Relaxed structures: CdS

In CdS, every S atom was replaced by O, Se or Te. Each began in the structure of CdS, and the atoms and the lattice relaxed within its symmetry.

CdO (P63/mmc), relaxed in PBEsol (VASP):
{"group": "P6_3/mmc", "cell": {"a": 3.265, "c": 5.738}, "sites": [["Cd", "2a", 0, 0, 0], ["O", "2c", "1/3", "2/3", 0.25]]}

CdSe (P63/mmc), held on the lattice of CdS, relaxed in PBEsol (VASP):
{"group": "P6_3/mmc", "cell": {"a": 3.818, "c": 6.376}, "sites": [["Cd", "2a", 0, 0, 0], ["Se", "2c", "1/3", "2/3", 0.25]]}
